Computed properties of Nb2Os (P-3m1)

Nb2Os was modelled from Nb2Ru (P-3m1) by replacing Ru by Os.

We optimised the atoms and lattice with plane-wave r2SCAN in our DFT code, keeping the symmetry. For comparison we relaxed it with the hybrid HSE06 (our DFT code), PBEsol (our DFT code) and the machine-learned potential MACE-MPA-0.

Computing times, on virtual CPUs of a shared AMD EPYC server
Method | k-points | One run
r2SCAN (our DFT code) | 9×9×7 | 31 s on 1 CPU
r2SCAN (VASP) | 9×9×7 | not given
PBEsol (our DFT code) | 9×9×7 | 21 s on 1 CPU
MS2 (VASP) | 9×9×7 | not given
SCAN+rVV10 (VASP) | 9×9×7 | not given
HSE12s (our DFT code) | 7×7×6 | 35 s on 4 CPUs
HSE06 (our DFT code) | 7×7×6 | 33 s on 4 CPUs
MACE-MPA-0 | n/a | under 1 s on 1 CPU
One run is the wall time to compute the 6-atom cell from scratch, at fixed geometry with those k-points, plus any analysis of its bands, orbitals and charges, which differs between methods.

HSE06 tends to make a metal's bands too wide and its moments too large, so a GGA is often nearer to measurement. The density of states is a broadened average over interpolated bands, and can be 20% or more from the value at the Fermi level itself.

The crystal is trigonal, P-3m1 (No. 164), with a = 4.537 Å, c = 5.548 Å. Its sites are Nb 1a (0, 0, 0), 1b (0, 0, 1/2), 2d (1/3, 2/3, 0.167); Os 2d (2/3, 1/3, 0.335).

Property | r2SCAN | HSE06 | PBEsol | MACE-MPA-0
Volume per atom (Å³) | 16.48 | 16.27 | 16.15 | 16.74
Bulk modulus (GPa) | n/a | 265 | 258 | 274
Density of states at E_F (states/eV per atom) | 0.39 | 0.29 | 0.44 | n/a
Shear modulus (GPa) | n/a | 126 | 115 | 82
Debye temperature from elasticity (K) | n/a | 412 | 393 | 337
Highest phonon at Γ (cm⁻¹) | 251 | 260 | 253 | 249

It has no band gap in r2SCAN, and the states at the Fermi level are mainly Nb d and Os d. It has none in HSE12s or HSE06 either.

At 0 K, r2SCAN finds no imaginary vibration at the zone centre.